Relaxed structures: CrMn2C

Films of CrMn2C with (110) faces were cut to different thicknesses. Each has the bulk's composition, and bare surfaces. Indices refer to the conventional cell of the ordered crystal (Cmcm). The in-plane lattice was held at the bulk's, and all atoms relaxed.

The (110) surface of CrMn2C (Cmcm), 5.1 Å film, spin-polarized, relaxed in PBEsol (doubtful):
16
Lattice="6.5924 0 0 0 4.3084 0 0 0 17.3593" pbc="T T F"
Mn 3.552 3.193 6.315
Mn 6.337 3.193 6.315
C 1.648 2.65 6.883
Cr 4.944 1.154 7.263
Cr 1.648 0.237 7.646
C 4.944 3.149 7.854
Mn 0.424 2.358 8.424
Mn 2.872 2.358 8.424
Mn 3.72 0.098 8.935
Mn 6.169 0.098 8.935
C 1.648 3.614 9.506
Cr 4.944 2.218 9.713
Cr 1.648 1.301 10.096
C 4.944 4.113 10.476
Mn 0.256 3.571 11.045
Mn 3.041 3.571 11.045

The (110) surface of CrMn2C (Cmcm), 5.1 Å film, spin-polarized, relaxed in r2SCAN (doubtful):
16
Lattice="6.5846 0 0 0 4.3236 0 0 0 17.3593" pbc="T T F"
Mn 3.552 3.123 5.886
Mn 6.325 3.123 5.886
C 1.646 2.711 6.579
Cr 1.646 0.406 7.318
Cr 4.938 1.094 7.368
C 4.938 3.249 7.603
Mn 0.331 2.364 8.166
Mn 2.962 2.364 8.166
Mn 3.623 0.1 9.193
Mn 6.254 0.1 9.193
C 1.646 3.538 9.756
Cr 1.646 1.37 9.992
Cr 4.938 2.058 10.041
C 4.938 4.077 10.78
Mn 0.26 3.665 11.474
Mn 3.032 3.665 11.474

The (110) surface of CrMn2C (Cmcm), 7.6 Å film, spin-polarized, relaxed in PBEsol (doubtful):
24
Lattice="6.5924 0 0 0 4.3084 0 0 0 19.8868" pbc="T T F"
Mn 3.543 3.221 6.324
Mn 6.346 3.221 6.324
C 1.648 2.588 6.879
Cr 4.944 1.138 7.312
Cr 1.648 0.299 7.603
C 4.944 3.184 7.856
Mn 0.417 2.324 8.398
Mn 2.879 2.324 8.398
Mn 3.73 0.127 9.021
Mn 6.159 0.127 9.021
C 1.648 3.545 9.325
Cr 4.944 2.243 9.755
Cr 1.648 1.03 10.132
C 4.944 4.037 10.562
Mn 0.434 3.146 10.866
Mn 2.862 3.146 10.866
Mn 3.714 0.949 11.488
Mn 6.175 0.949 11.488
C 1.648 0.09 12.03
Cr 4.944 2.975 12.284
Cr 1.648 2.135 12.575
C 4.944 0.686 13.008
Mn 0.247 0.052 13.563
Mn 3.05 0.052 13.563

The (110) surface of CrMn2C (Cmcm), 7.6 Å film, spin-polarized, relaxed in r2SCAN (doubtful):
24
Lattice="6.5846 0 0 0 4.3236 0 0 0 19.8868" pbc="T T F"
Mn 3.565 3.03 5.946
Mn 6.312 3.03 5.946
C 1.646 2.591 6.714
Cr 4.938 0.959 7.043
Cr 1.646 0.444 7.115
C 4.938 2.98 7.805
Mn 0.405 2.424 8.234
Mn 2.887 2.424 8.234
Mn 3.65 0.162 8.979
Mn 6.226 0.162 8.979
C 1.646 3.446 9.318
Cr 4.938 2.241 9.796
Cr 1.646 1.044 10.091
C 4.938 4.163 10.569
Mn 0.358 3.123 10.908
Mn 2.934 3.123 10.908
Mn 3.698 0.861 11.653
Mn 6.179 0.861 11.653
C 1.646 0.305 12.082
Cr 1.646 2.326 12.844
Cr 4.938 2.841 12.772
C 4.938 0.694 13.173
Mn 0.273 0.255 13.94
Mn 3.019 0.255 13.94

The (110) surface of CrMn2C (Cmcm), 10.1 Å film, spin-polarized, relaxed in PBEsol (doubtful):
32
Lattice="6.5924 0 0 0 4.3084 0 0 0 22.4144" pbc="T T F"
Mn 3.55 3.202 6.331
Mn 6.339 3.202 6.331
C 1.648 2.578 6.871
Cr 4.944 1.141 7.276
Cr 1.648 0.318 7.581
C 4.944 3.193 7.868
Mn 0.42 2.32 8.397
Mn 2.876 2.32 8.397
Mn 3.715 0.131 9.034
Mn 6.173 0.131 9.034
C 1.648 3.544 9.315
Cr 4.944 2.254 9.743
Cr 1.648 1.036 10.15
C 4.944 4.099 10.528
Mn 0.439 3.125 10.866
Mn 2.857 3.125 10.866
Mn 3.735 0.967 11.548
Mn 6.154 0.967 11.548
C 1.648 4.301 11.887
Cr 4.944 3.056 12.264
Cr 1.648 1.838 12.671
C 4.944 0.548 13.1
Mn 0.419 3.961 13.381
Mn 2.877 3.961 13.381
Mn 3.716 1.772 14.018
Mn 6.173 1.772 14.018
C 1.648 0.899 14.547
Cr 4.944 3.774 14.833
Cr 1.648 2.951 15.139
C 4.944 1.514 15.544
Mn 0.253 0.89 16.083
Mn 3.043 0.89 16.083

The (110) surface of CrMn2C (Cmcm), 10.1 Å film, spin-polarized, relaxed in r2SCAN (doubtful):
32
Lattice="6.5846 0 0 0 4.3236 0 0 0 22.4144" pbc="T T F"
Mn 3.555 3.152 5.97
Mn 6.322 3.152 5.97
C 1.646 2.495 6.681
Cr 4.938 1.15 7.207
Cr 1.646 0.348 7.286
C 4.938 3.2 7.692
Mn 0.413 2.325 8.193
Mn 2.879 2.325 8.193
Mn 3.708 0.067 8.933
Mn 6.169 0.067 8.933
C 1.646 3.538 9.189
Cr 4.938 2.161 9.702
Cr 1.646 1.047 10.059
C 4.938 4.132 10.493
Mn 0.394 3.154 10.804
Mn 2.898 3.154 10.804
Mn 3.687 0.953 11.611
Mn 6.19 0.953 11.611
C 1.646 4.298 11.921
Cr 4.938 3.059 12.355
Cr 1.646 1.946 12.712
C 4.938 0.569 13.226
Mn 0.415 4.04 13.481
Mn 2.877 4.04 13.481
Mn 3.706 1.781 14.221
Mn 6.171 1.781 14.221
C 1.646 0.907 14.722
Cr 4.938 3.758 15.128
Cr 1.646 2.956 15.208
C 4.938 1.611 15.734
Mn 0.262 0.955 16.444
Mn 3.03 0.955 16.444

The (110) surface of CrMn2C (Cmcm), 12.6 Å film, spin-polarized, relaxed in PBEsol (doubtful):
40
Lattice="6.5924 0 0 0 4.3084 0 0 0 24.9419" pbc="T T F"
Mn 3.549 3.202 6.329
Mn 6.339 3.202 6.329
C 1.648 2.58 6.869
Cr 4.944 1.138 7.285
Cr 1.648 0.309 7.584
C 4.944 3.191 7.867
Mn 0.42 2.319 8.395
Mn 2.877 2.319 8.395
Mn 3.715 0.13 9.033
Mn 6.173 0.13 9.033
C 1.648 3.544 9.314
Cr 4.944 2.251 9.748
Cr 1.648 1.036 10.147
C 4.944 4.096 10.532
Mn 0.438 3.121 10.865
Mn 2.858 3.121 10.865
Mn 3.725 0.966 11.548
Mn 6.164 0.966 11.548
C 1.648 4.295 11.884
Cr 4.944 3.064 12.27
Cr 1.648 1.846 12.672
C 4.944 0.616 13.058
Mn 0.429 3.944 13.394
Mn 2.867 3.944 13.394
Mn 3.734 1.79 14.077
Mn 6.154 1.79 14.077
C 1.648 0.814 14.41
Cr 4.944 3.874 14.795
Cr 1.648 2.659 15.194
C 4.944 1.366 15.628
Mn 0.419 0.472 15.909
Mn 2.877 0.472 15.909
Mn 3.716 2.592 16.547
Mn 6.173 2.592 16.547
C 1.648 1.719 17.075
Cr 4.944 0.293 17.358
Cr 1.648 3.772 17.657
C 4.944 2.331 18.072
Mn 0.253 1.708 18.613
Mn 3.043 1.708 18.613

The (110) surface of CrMn2C (Cmcm), 12.6 Å film, spin-polarized, relaxed in r2SCAN (doubtful):
40
Lattice="6.5846 0 0 0 4.3236 0 0 0 24.9419" pbc="T T F"
Mn 3.513 3.112 5.797
Mn 6.364 3.112 5.797
C 1.646 2.543 6.546
Cr 4.938 1.08 6.915
Cr 1.646 0.418 7.091
C 4.938 3.185 7.592
Mn 0.414 2.404 8.076
Mn 2.878 2.404 8.076
Mn 3.652 0.177 8.887
Mn 6.225 0.177 8.887
C 1.646 3.56 9.101
Cr 4.938 2.235 9.558
Cr 1.646 1.087 9.989
C 4.938 4.163 10.413
Mn 0.414 3.15 10.745
Mn 2.878 3.15 10.745
Mn 3.719 0.966 11.54
Mn 6.158 0.966 11.54
C 1.646 0.009 11.814
Cr 4.938 3 12.263
Cr 1.646 1.928 12.679
C 4.938 0.595 13.128
Mn 0.426 3.962 13.402
Mn 2.866 3.962 13.402
Mn 3.706 1.777 14.197
Mn 6.171 1.777 14.197
C 1.646 0.765 14.529
Cr 4.938 3.841 14.953
Cr 1.646 2.693 15.384
C 4.938 1.367 15.841
Mn 0.36 0.427 16.055
Mn 2.933 0.427 16.055
Mn 3.706 2.523 16.866
Mn 6.171 2.523 16.866
C 1.646 1.742 17.35
Cr 4.938 0.186 17.85
Cr 1.646 3.848 18.027
C 4.938 2.384 18.395
Mn 0.221 1.816 19.144
Mn 3.072 1.816 19.144
